Relaxed structures: CsGdTe4

One point defect at a time was put into CsGdTe4: Gd vacancy; Gd interstitial. The perfect cell has 24 atoms. Its lattice was held, and the atoms relaxed.

A neutral Gd vacancy in CsGdTe4 (P4/nbm), 24-atom cell, spin-polarized, relaxed in PBEsol:
{"group": "I422", "cell": {"a": 9.574, "c": 18.888}, "sites": [["Cs", "4d", 0, 0.5, 0.25], ["Cs", "4e", 0, 0, 0.2443], ["Gd", "2b", 0, 0, 0.5], ["Gd", "4c", 0, 0.5, 0], ["Te", "16k", 0.1021, 0.2506, 0.0959], ["Te", "16k", 0.1043, 0.249, 0.6]]}

A neutral Gd vacancy in CsGdTe4 (P4/nbm), 24-atom cell, spin-polarized, relaxed in r2SCAN:
{"group": "I422", "cell": {"a": 9.798, "c": 19.11}, "sites": [["Cs", "4d", 0, 0.5, 0.25], ["Cs", "4e", 0, 0, 0.2414], ["Gd", "2b", 0, 0, 0.5], ["Gd", "4c", 0, 0.5, 0], ["Te", "16k", 0.1073, 0.2465, 0.6001], ["Te", "16k", 0.1083, 0.258, 0.0964]]}

A neutral Gd interstitial in CsGdTe4 (P4/nbm), 24-atom cell, spin-polarized, relaxed in PBEsol:
{"group": "Imm2", "cell": {"a": 9.574, "b": 9.574, "c": 18.888}, "sites": [["Cs", "8e", 0.2366, 0.2612, 0.7463], ["Gd", "2a", 0, 0, 0.491], ["Gd", "8e", 0.2406, 0.2417, 0.9966], ["Te", "4c", 0.1464, 0, 0.0974], ["Te", "4c", 0.1489, 0.5, 0.3968], ["Te", "4c", 0.1669, 0.5, 0.9075], ["Te", "4c", 0.1836, 0, 0.6099], ["Te", "4d", 0, 0.1472, 0.8959], ["Te", "4d", 0, 0.1943, 0.3799], ["Te", "4d", 0, 0.3433, 0.5859], ["Te", "4d", 0, 0.3526, 0.0968]]}
